Crystal record: WGa12 (Im-3)

This crystal was derived from WAl12 (Im-3) by replacing Al by Ga.

The geometry is from PBEsol (VASP, 500 eV cutoff) under symmetry constraints. Values from the machine-learned potential SevenNet-l3i5 follow a separate relaxation.

Computing times, on virtual CPUs of a shared Intel Xeon server
Method | k-points | One run
PBEsol (VASP) | 6×6×6 | not given
r2SCAN (GPAW) | 6×6×6 | 5.3 min on 8 CPUs
SevenNet-l3i5 | n/a | under 1 s on 1 CPU
One run is the wall time to compute the 13-atom cell from scratch, at fixed geometry with those k-points, plus any analysis of its bands, orbitals and charges, which differs between methods.

The density of states is a broadened average over interpolated bands, and can be 20% or more from the value at the Fermi level itself.

The crystal is cubic (Im-3). Its primitive cell in extended XYZ format, in Å:
13
Lattice="-3.7734 3.7734 3.7734 3.7734 -3.7734 3.7734 3.7734 3.7734 -3.7734" pbc="T T T"
Ga 5.201 1.43 0
Ga -1.427 2.344 3.773
Ga 1.427 2.344 3.773
Ga 2.346 1.43 0
Ga 2.344 3.773 -1.427
Ga 1.43 0 5.201
Ga 1.43 0 2.346
Ga 2.344 3.773 1.427
Ga 0 2.346 1.43
Ga 3.773 1.427 2.344
Ga 3.773 -1.427 2.344
Ga 0 5.201 1.43
W 0 0 0

Property | PBEsol | SevenNet-l3i5
Formation energy (eV/atom) | −0.026 | 0.011
Volume per atom (Å³) | 16.53 | 17.87
Bulk modulus (GPa) | n/a | 55
Density of states within 0.4 eV of E_F (states/eV per atom) | 0.32 | n/a

It has no band gap in PBEsol, and the states at the Fermi level are mainly Ga p and W d.

At 0 K, SevenNet-l3i5 finds no imaginary vibration at the zone centre. r2SCAN in the program GPAW relaxes the crystal into a higher symmetry, or very nearly so.